Relaxed structures: ZrNb2CN2

One point defect at a time was put into ZrNb2CN2: N-on-C antisite; Zr vacancy; Nb vacancy. The perfect cell has 30 atoms. Its lattice was held, and the atoms relaxed.

A neutral N-on-C antisite in ZrNb2CN2 (I4/mmm), 30-atom cell, relaxed in PBEsol (VASP):
{"group": "I4/m", "cell": {"a": 7.09, "c": 13.32}, "sites": [["C", "8h", 0.0995, 0.3013, 0.5], ["N", "2a", 0, 0, 0], ["N", "4e", 0, 0, 0.3327], ["N", "16i", 0.102, 0.2976, 0.1691], ["Nb", "4e", 0, 0, 0.1715], ["Nb", "16i", 0.0967, 0.303, 0.3363], ["Zr", "2b", 0, 0, 0.5], ["Zr", "8h", 0.1003, 0.2983, 0]]}

A neutral Zr vacancy in ZrNb2CN2 (I4/mmm), 30-atom cell, relaxed in PBEsol (VASP):
{"group": "I4/m", "cell": {"a": 7.09, "c": 13.32}, "sites": [["C", "2b", 0, 0, 0.5], ["C", "8h", 0.0985, 0.2967, 0], ["N", "4e", 0, 0, 0.1714], ["N", "16i", 0.098, 0.3013, 0.33], ["Nb", "4e", 0, 0, 0.3405], ["Nb", "16i", 0.0971, 0.2907, 0.1581], ["Zr", "8h", 0.1085, 0.3026, 0.5]]}

A neutral Nb vacancy in ZrNb2CN2 (I4/mmm), 30-atom cell, relaxed in PBEsol (VASP):
{"group": "I4", "cell": {"a": 7.09, "c": 13.32}, "sites": [["C", "2a", 0, 0, 0.8133], ["C", "8c", 0.1003, 0.3, 0.3001], ["N", "2a", 0, 0, 0.1295], ["N", "2a", 0, 0, 0.4696], ["N", "8c", 0.0967, 0.3024, 0.9692], ["N", "8c", 0.0985, 0.3123, 0.6291], ["Nb", "2a", 0, 0, 0.9682], ["Nb", "8c", 0.0978, 0.287, 0.4651], ["Nb", "8c", 0.1166, 0.304, 0.1352], ["Zr", "2a", 0, 0, 0.2951], ["Zr", "8c", 0.0982, 0.2979, 0.7979]]}
